Relaxed structures: Ag3AsS4

In Ag3AsS4, every As atom was replaced by P or Bi. Each began in the structure of Ag3AsS4, and the atoms and the lattice relaxed within its symmetry.

Ag3AsS4 (I-42m), relaxed in BEEF-vdW (VASP):
{"group": "I-42m", "cell": {"a": 5.848, "c": 11.286}, "sites": [["Ag", "2a", 0, 0, 0], ["Ag", "4d", 0, 0.5, 0.25], ["As", "2b", 0, 0, 0.5], ["S", "8i", 0.2201, 0.2201, 0.6144]]}

Ag3PS4 (I-42m), relaxed in r2SCAN (our DFT code):
{"group": "I-42m", "cell": {"a": 5.667, "c": 10.815}, "sites": [["Ag", "2a", 0, 0, 0], ["Ag", "4d", 0, 0.5, 0.25], ["P", "2b", 0, 0, 0.5], ["S", "8i", 0.2106, 0.2106, 0.6097]]}

Ag3PS4 (I-42m), relaxed in BEEF-vdW (VASP):
{"group": "I-42m", "cell": {"a": 5.78, "c": 10.975}, "sites": [["Ag", "2a", 0, 0, 0], ["Ag", "4d", 0, 0.5, 0.25], ["P", "2b", 0, 0, 0.5], ["S", "8i", 0.2074, 0.2074, 0.6086]]}

Ag3PS4 (I-42m), relaxed in HSE06 (our DFT code):
{"group": "I-42m", "cell": {"a": 5.699, "c": 10.876}, "sites": [["Ag", "2a", 0, 0, 0], ["Ag", "4d", 0, 0.5, 0.25], ["P", "2b", 0, 0, 0.5], ["S", "8i", 0.2085, 0.2085, 0.609]]}

Ag3BiS4 (I-42m), relaxed in PBEsol (our DFT code):
{"group": "I-42m", "cell": {"a": 5.781, "c": 11.481}, "sites": [["Ag", "2a", 0, 0, 0], ["Ag", "4d", 0, 0.5, 0.25], ["Bi", "2b", 0, 0, 0.5], ["S", "8i", 0.2401, 0.2401, 0.1301]]}

Ag3BiS4 (I-42m), relaxed in BEEF-vdW (VASP):
{"group": "I-42m", "cell": {"a": 5.952, "c": 11.9}, "sites": [["Ag", "2a", 0, 0, 0], ["Ag", "4d", 0, 0.5, 0.25], ["Bi", "2b", 0, 0, 0.5], ["S", "8i", 0.2488, 0.2488, 0.1264]]}

Ag3BiS4 (I-42m), relaxed in HSE06 (our DFT code):
{"group": "I-42m", "cell": {"a": 5.881, "c": 11.72}, "sites": [["Ag", "2a", 0, 0, 0], ["Ag", "4d", 0, 0.5, 0.25], ["Bi", "2b", 0, 0, 0.5], ["S", "8i", 0.2424, 0.2424, 0.6235]]}
